Relaxed structures: Pt5NiGe3Si

Films of Pt5NiGe3Si with (010) faces were cut to different thicknesses. Each has the bulk's composition, and bare surfaces. Indices refer to the conventional cell of the ordered crystal (Amm2). The in-plane lattice was held at the bulk's, and all atoms relaxed.

The (010) surface of Pt5NiGe3Si (Amm2), 3.5 Å film, relaxed in PBEsol:
20
Lattice="7.3648 0 0 0 11.9475 0 0 0 14.7356" pbc="T T F"
Ge 2.075 11.621 5.243
Ge 5.29 11.621 5.243
Pt 1.483 1.782 6.533
Pt 5.882 1.782 6.533
Pt 0 11.597 6.554
Ni 3.682 0.377 6.806
Si 3.682 2.565 6.834
Ge 0 3.669 6.821
Pt 2.329 4.374 7.34
Pt 5.036 4.374 7.34
Pt 2.329 10.348 7.396
Pt 5.036 10.348 7.396
Ni 3.682 6.351 7.93
Si 3.682 8.539 7.902
Ge 0 9.643 7.915
Pt 0 5.623 8.181
Pt 1.483 7.756 8.202
Pt 5.882 7.756 8.202
Ge 2.075 5.647 9.493
Ge 5.29 5.647 9.493

The (010) surface of Pt5NiGe3Si (Amm2), 5.2 Å film, relaxed in PBEsol:
30
Lattice="7.3648 0 0 0 11.9475 0 0 0 16.4712" pbc="T T F"
Ge 1.97 0.03 6.536
Ge 5.395 0.03 6.536
Pt 0 5.645 6.517
Ge 0 3.224 6.564
Pt 2.345 4.131 6.624
Pt 5.02 4.131 6.624
Pt 1.459 7.84 6.604
Pt 5.906 7.84 6.604
Ni 3.682 6.301 6.698
Si 3.682 8.572 6.739
Ni 3.682 0.481 8.236
Pt 1.448 1.881 8.236
Pt 5.917 1.881 8.236
Si 3.682 2.892 8.236
Ge 1.846 5.965 8.236
Ge 5.518 5.965 8.236
Ge 0 9.058 8.236
Pt 2.346 10.084 8.236
Pt 5.018 10.084 8.236
Pt 0 11.541 8.236
Si 3.682 8.572 9.732
Pt 2.345 4.131 9.848
Pt 5.02 4.131 9.848
Ni 3.682 6.301 9.773
Ge 1.97 0.03 9.935
Ge 5.395 0.03 9.935
Ge 0 3.224 9.907
Pt 1.459 7.84 9.867
Pt 5.906 7.84 9.867
Pt 0 5.645 9.954

The (010) surface of Pt5NiGe3Si (Amm2), 6.9 Å film, relaxed in PBEsol:
40
Lattice="7.3648 0 0 0 11.9475 0 0 0 18.2067" pbc="T T F"
Ge 0 3.184 6.535
Pt 0 5.617 6.51
Ge 2.283 0.09 6.614
Ge 5.081 0.09 6.614
Pt 2.347 4.131 6.672
Pt 5.017 4.131 6.672
Pt 1.452 7.814 6.659
Pt 5.913 7.814 6.659
Ni 3.682 6.297 6.796
Si 3.682 8.534 6.821
Pt 0 11.564 8.086
Pt 1.46 1.909 8.19
Pt 5.905 1.909 8.19
Si 3.682 2.88 8.216
Ge 1.779 5.941 8.241
Ge 5.585 5.941 8.241
Ge 0 9.082 8.183
Pt 2.328 10.062 8.16
Pt 5.036 10.062 8.16
Ni 3.682 0.476 8.634
Ni 3.682 6.45 9.573
Ge 0 3.109 10.024
Pt 2.328 4.088 10.047
Pt 5.036 4.088 10.047
Pt 1.46 7.883 10.017
Pt 5.905 7.883 10.017
Si 3.682 8.854 9.991
Ge 1.779 11.915 9.966
Ge 5.585 11.915 9.966
Pt 0 5.59 10.121
Ni 3.682 0.324 11.411
Si 3.682 2.56 11.386
Pt 1.452 1.84 11.548
Pt 5.913 1.84 11.548
Pt 2.347 10.105 11.535
Pt 5.017 10.105 11.535
Ge 2.283 6.064 11.593
Ge 5.081 6.064 11.593
Ge 0 9.157 11.672
Pt 0 11.59 11.697

The (010) surface of Pt5NiGe3Si (Amm2), 6.9 Å film, relaxed in r2SCAN:
40
Lattice="7.377 0 0 0 12.034 0 0 0 18.2067" pbc="T T F"
Ge 0 3.219 6.522
Pt 0 5.662 6.524
Ge 2.277 0.072 6.599
Ge 5.1 0.072 6.599
Pt 2.35 4.171 6.685
Pt 5.027 4.171 6.685
Pt 1.46 7.875 6.653
Pt 5.917 7.875 6.653
Ni 3.689 6.357 6.793
Si 3.689 8.611 6.786
Pt 2.333 10.13 8.146
Pt 5.044 10.13 8.146
Pt 0 11.634 8.114
Pt 1.468 1.91 8.16
Pt 5.909 1.91 8.16
Si 3.689 2.896 8.205
Ge 1.796 5.999 8.235
Ge 5.581 5.999 8.235
Ge 0 9.143 8.185
Ni 3.689 0.468 8.6
Ni 3.689 6.485 9.607
Ge 0 3.126 10.022
Pt 1.468 7.927 10.047
Pt 5.909 7.927 10.047
Si 3.689 8.913 10.001
Ge 1.796 12.016 9.971
Ge 5.581 12.016 9.971
Pt 2.333 4.113 10.06
Pt 5.044 4.113 10.06
Pt 0 5.617 10.092
Ni 3.689 0.34 11.414
Si 3.689 2.594 11.421
Pt 2.35 10.188 11.521
Pt 5.027 10.188 11.521
Pt 1.46 1.858 11.554
Pt 5.917 1.858 11.554
Ge 2.277 6.089 11.608
Ge 5.1 6.089 11.608
Ge 0 9.236 11.685
Pt 0 11.679 11.683
